Relaxed structures: BaCaCdPAs

In BaCaCdPAs, a fraction x of the Ca atoms was replaced by Mg. Every composition used one cell of 10 atoms with 2 of these sites, and the atoms and the lattice relaxed.

BaCaCdPAs (Cmc21), relaxed in r2SCAN (VASP):
{"group": "Cmc2_1", "cell": {"a": 4.401, "b": 17.51, "c": 7.191}, "sites": [["As", "4a", 0, 0.4427, 0.4604], ["Ba", "4a", 0, 0.2021, 0.9949], ["Ca", "4a", 0, 0.0293, 0.6696], ["Cd", "4a", 0, 0.4048, 0.8407], ["P", "4a", 0, 0.1656, 0.4435]]}

BaCaCdPAs (Cmc21), relaxed in PBEsol (VASP):
{"group": "Cmc2_1", "cell": {"a": 4.357, "b": 17.228, "c": 7.103}, "sites": [["As", "4a", 0, 0.4416, 0.4585], ["Ba", "4a", 0, 0.2028, 0.9977], ["Ca", "4a", 0, 0.0293, 0.669], ["Cd", "4a", 0, 0.4047, 0.8405], ["P", "4a", 0, 0.1665, 0.4433]]}

BaCaCdPAs (Cmc21), relaxed in MS0 (VASP):
{"group": "Cmc2_1", "cell": {"a": 4.407, "b": 17.452, "c": 7.244}, "sites": [["As", "4a", 0, 0.4425, 0.0388], ["Ba", "4a", 0, 0.2031, 0.4994], ["Ca", "4a", 0, 0.0302, 0.8312], ["Cd", "4a", 0, 0.4057, 0.662], ["P", "4a", 0, 0.1658, 0.0596]]}

Ba2CaMgCd2P2As2 (Cm), relaxed in PBEsol (VASP):
{"group": "Cm", "cell": {"a": 17.436, "b": 4.298, "c": 6.79, "beta": 90.86}, "sites": [["As", "2a", 0.0535, 0.5, 0.033], ["As", "2a", 0.4452, 0, 0.5583], ["Ba", "2a", 0.1975, 0, 0.016], ["Ba", "2a", 0.3026, 0.5, 0.5235], ["Ca", "2a", 0.026, 0, 0.3328], ["Cd", "2a", 0.0996, 0.5, 0.65], ["Cd", "2a", 0.4011, 0, 0.1572], ["Mg", "2a", 0.4686, 0.5, 0.8414], ["P", "2a", 0.1706, 0, 0.5386], ["P", "2a", 0.3353, 0.5, 0.0311]]}

Ba2CaMgCd2P2As2 (Cm), relaxed in MS0 (VASP):
{"group": "Cm", "cell": {"a": 17.683, "b": 4.337, "c": 6.887, "beta": 90.77}, "sites": [["As", "2a", 0.0517, 0.5, 0.027], ["As", "2a", 0.4463, 0, 0.5572], ["Ba", "2a", 0.1974, 0, 0.0146], ["Ba", "2a", 0.303, 0.5, 0.524], ["Ca", "2a", 0.0265, 0, 0.3329], ["Cd", "2a", 0.0989, 0.5, 0.6513], ["Cd", "2a", 0.4018, 0, 0.1618], ["Mg", "2a", 0.4671, 0.5, 0.8438], ["P", "2a", 0.1703, 0, 0.5384], ["P", "2a", 0.337, 0.5, 0.031]]}

BaMgCdPAs (Cmc21), relaxed in PBEsol (VASP):
{"group": "Cmc2_1", "cell": {"a": 4.228, "b": 17.477, "c": 6.638}, "sites": [["As", "4a", 0, 0.4478, 0.4527], ["Ba", "4a", 0, 0.1948, 0.977], ["Cd", "4a", 0, 0.4, 0.848], ["Mg", "4a", 0, 0.031, 0.6525], ["P", "4a", 0, 0.1678, 0.4788]]}

BaMgCdPAs (Cmc21), relaxed in MS0 (VASP):
{"group": "Cmc2_1", "cell": {"a": 4.258, "b": 17.682, "c": 6.721}, "sites": [["As", "4a", 0, 0.4492, 0.4573], ["Ba", "4a", 0, 0.1943, 0.9772], ["Cd", "4a", 0, 0.401, 0.8454], ["Mg", "4a", 0, 0.0318, 0.6484], ["P", "4a", 0, 0.1662, 0.4806]]}
